Crystal record: Ru2IrCuAl2 (F222)

The starting structure is that of Al2Cu (I4/mcm), with half of the Cu replaced by Ir and half of the Al replaced by Ru in one ordered arrangement.

The geometry is from PBEsol (our DFT code, 420 eV cutoff) under symmetry constraints. Values from the hybrid HSE06 (our DFT code) follow a separate relaxation.

Computing times, on virtual CPUs of a shared AMD EPYC server
Method | k-points | One run
PBEsol (our DFT code) | 9×9×9 | 53 s on 1 CPU
SCAN+rVV10 (VASP) | 9×9×9 | not given
r2SCAN+SOC (our DFT code) | 9×9×9 | 55 s on 2 CPUs
HSE06 (our DFT code) | 7×7×7 | 56 s on 4 CPUs
One run is the wall time to compute the 6-atom cell from scratch, at fixed geometry with those k-points, plus any analysis of its bands, orbitals and charges, which differs between methods.

The plasma energy is the unscreened one, from the bands' slopes on the Fermi surface, which was sampled on a fine grid of its own, and not on the k-mesh. It is not the plasmon's energy, which is shifted by transitions between bands. Among metals that have been measured, Drude fits to optical data mostly come within 10% of such values for simple and noble metals. They are up to about 40% lower for transition metals and their compounds, and lower still for strongly correlated ones. The mean over directions is a root mean square. Spin-orbit coupling can matter with Ir: in tests on metals with 5d elements, it lowered the plasma energy by 5% typically and 17% at most. The product ρλ of resistivity and mean free path follows from the Fermi surface alone, which was sampled on a fine grid of its own, and not on the k-mesh. It assumes one mean free path λ for all electrons, and gives neither ρ nor λ by itself. The smaller it is, the less resistivity a thin film's or wire's surfaces add. As a guide to real films it is rough: among metals that have been measured, fits to resistivity against thickness match it for some, and are larger for most, at times tenfold. The mean over directions is a harmonic one. Spin-orbit coupling can matter with Ir: in tests on W and Pt, it raised ρλ by 10 to 25%. HSE06 tends to make a metal's bands too wide and its moments too large, so a GGA is often nearer to measurement.

The crystal is orthorhombic (F222). Its primitive cell in POSCAR format:
Ru2IrCuAl2
1.0
0 4.7056 3.6808
2.4324 0 3.6808
2.4324 4.7056 0
Al Cu Ru Ir
2 1 2 1
Direct
0.8851 0.6149 0.8851
0.6149 0.8851 0.6149
0 0 0
0.089 0.089 0.411
0.411 0.411 0.089
0.5 0.5 0.5

Property | Method and value
Formation energy (eV/atom) | PBEsol gives −0.085, HSE06 gives −0.159
Volume per atom (Å³) | PBEsol gives 14.04, HSE06 gives 14.18
Drude plasma energy (mean over directions), in eV | PBEsol gives 2.49
Resistivity times mean free path, ρλ (mean over directions), in 10⁻¹⁶ Ω m² | PBEsol gives 20.2

It has no band gap in PBEsol, and the states at the Fermi level are mainly Ru d. It has none in HSE06 either.

At 0 K, PBEsol finds it unstable, with imaginary vibration at the zone centre (down to 85i cm⁻¹).